Computed properties of Y2InAlN4 (P3m1)

This crystal was built from Sc2InAlN4 (P3m1; itself made from InN by substitution) by replacing Sc by Y.

The geometry is from PBEsol (VASP, 520 eV cutoff) under symmetry constraints. Single-point runs followed with G0W0@PBE (VASP). Values from the machine-learned potential PET-OMat-S follow a separate relaxation.

Computing times, on virtual CPUs of a shared server
Method | k-points | One run
PBEsol (VASP) | 8×8×2 | not given
SCAN (GPAW) | 8×8×2 | 9.4 min on 2 CPUs
PBE0 (VASP) | 5×5×1 | not given
G0W0@PBE (VASP) | 4×4×1 | not given
PET-OMat-S | n/a | under 1 s on 1 CPU
One run is the wall time to compute the 8-atom cell from scratch, at fixed geometry with those k-points, plus any analysis of its bands, orbitals and charges, which differs between methods.

The G0W0@PBE gap is rough, as its k-mesh is coarse.

The crystal is trigonal, P3m1 (No. 156), with a = 3.597 Å, c = 10.981 Å. Its sites are N 1c (2/3, 1/3, 0.5607), 1b (1/3, 2/3, 0.8281), 1c (2/3, 1/3, 0.0343), 1b (1/3, 2/3, 0.3044); Al 1b (1/3, 2/3, 0.9961); Y 1c (2/3, 1/3, 0.7706), 1c (2/3, 1/3, 0.2440); In 1b (1/3, 2/3, 0.5018).

Property | Method and value
Band gap (eV) | PBEsol gives 1.14, G0W0@PBE gives 1.84
Formation energy (eV/atom) | PBEsol gives −1.056, PET-OMat-S gives −1.003
Volume per atom (Å³) | PBEsol gives 15.38, PET-OMat-S gives 15.90
Bulk modulus (GPa) | PBEsol gives 129, PET-OMat-S gives 117
Harmonic-mean electron mass (m_e) | PBEsol gives 0.168

In PBEsol the gap is direct; the valence edge is mainly N p. The hybrid PBE0 in the program VASP disagrees on the band gap, giving 2.81 eV. Local-orbital LDA in the program SIESTA disagrees on the formation energy, giving −1.433 eV/atom.

At 0 K, PBEsol finds no imaginary vibration at the zone centre.